AlWMo2Co12 (P-6m2)

This crystal was derived from TaWMo2Co12 (P-6m2; itself made from TaMoCo6 by substitution) by replacing Ta by Al.

The geometry is from PBEsol (VASP, 450 eV cutoff) under symmetry constraints. Single-point runs followed with r2SCAN (VASP) and SCAN+rVV10 (VASP). Values from the machine-learned potential PET-OMat-S follow a separate relaxation.

Computing times, on virtual CPUs of a shared Intel Xeon server
Method | k-points | One run
PBEsol (VASP) | 7×7×4 | 1.7 min on 4 CPUs
r2SCAN (VASP) | 7×7×4 | 5.1 min on 4 CPUs
SCAN+rVV10 (VASP) | 7×7×4 | 8.5 min on 6 CPUs
PET-OMat-S | n/a | under 1 s on 1 CPU
One run is the wall time to compute the 16-atom cell from scratch, at fixed geometry with those k-points, plus any analysis of its bands, orbitals and charges, which differs between methods.

The properties listed below are for a state with no moment on Co. SCAN+rVV10 is the meta-GGA SCAN with nonlocal correlation for dispersion forces. The density of states is a broadened average over interpolated bands, and can be 20% or more from the value at the Fermi level itself. A review of the runs doubts the formation energy and density of states from r2SCAN (VASP) and SCAN+rVV10 (VASP), as a missing or small moment may come from starting with too little spin, or none.

{"space_group": "P-6m2 (No. 187)", "abc_angstrom": [5.019, 5.019, 8.049], "angles": [90, 90, 120], "sites": [["Co", "6n", 0.3205, 0.1602, 0.2507], ["Co", "3j", 0.1613, 0.3227, 0], ["Co", "3k", 0.1609, 0.3219, 0.5], ["Mo", "2h", 0.3333, 0.6667, 0.2479], ["Al", "1e", 0.6667, 0.3333, 0], ["W", "1f", 0.6667, 0.3333, 0.5]]}

Property | Method and value
Formation energy (eV/atom) | PBEsol gives −0.122, PET-OMat-S gives −0.090
Volume per atom (Å³) | PBEsol gives 10.98, PET-OMat-S gives 11.42
Bulk modulus (GPa) | PET-OMat-S gives 211
Density of states within 0.4 eV of E_F (states/eV per atom) | PBEsol gives 1.12, r2SCAN gives 0.94, SCAN+rVV10 gives 0.88

It has no band gap in PBEsol, and the states at the Fermi level are mainly Co d.

At 0 K, PET-OMat-S finds no imaginary vibration in a supercell of 64 atoms.